Monoclinic CuInSb from first principles

This crystal was built from CuInSn (P21/m) by replacing Sn by Sb.

How was it computed?
PBEsol: plane-wave DFT, gave the structure

Computing times, on virtual CPUs of a shared AMD EPYC server
Method | k-points | One run
PBEsol | 8×10×7 | 85 s on 1 CPU
HSE06 | 7×8×6 | 81 s on 6 CPUs
HSEsol | 7×8×6 | 1.8 min on 6 CPUs
One run is the wall time to compute the 6-atom cell from scratch, at fixed geometry with those k-points, plus any analysis of its bands, orbitals and charges, which differs between methods.

The plasma energy is the unscreened one, from the bands' slopes on the Fermi surface, which was sampled on a fine grid of its own, and not on the k-mesh. It is not the plasmon's energy, which is shifted by transitions between bands. Among metals that have been measured, Drude fits to optical data mostly come within 10% of such values for simple and noble metals. They are up to about 40% lower for transition metals and their compounds, and lower still for strongly correlated ones. The mean over directions is a root mean square. The resistivity is only the part that phonons cause in a perfect, ordered crystal, by the Boltzmann equation with harmonic phonons and no thermal expansion. In tests, half of 74 compounds measured 1.1 to 2 times r2SCAN's value, or 1.2 to 2.1 times PBEsol's, in part from their defects. A quarter measured more, carbides often several times as much, and a few about a third less than was computed. The mean over directions is the inverse of the mean conductivity, and is near a polycrystal's value.

Where are the atoms?
The crystal is monoclinic (P21/m). Its primitive cell in POSCAR format:
CuInSb
1.0
4.9944 0 0.3477
0 4.0289 0
-0.2802 0 6.3716
Cu In Sb
2 2 2
Direct
0.1497 0.75 0.0205
0.8503 0.25 0.9795
0.8412 0.75 0.662
0.1588 0.25 0.338
0.6415 0.75 0.2063
0.3585 0.25 0.7937

What does the calculation predict?
Property | PBEsol
Formation energy (eV/atom) | 0.045
Volume per atom (Å³) | 21.43
Resistivity from phonons at 300 K (mean over directions), in μΩ cm | 23.5
Drude plasma energy (mean over directions), in eV | 6.37

It has no band gap in PBEsol. It has none in HSE06 or HSEsol either. r2SCAN+SOC in a DFT program has no result, as it relaxes the crystal to another structure. The machine-learned potential MACE-MPA-0 has no result, as it relaxes the crystal to another structure.

What is known of its stability?
At 0 K, PBEsol finds no imaginary vibration in a supercell of 108 atoms. In PBEsol it is unstable against its elements.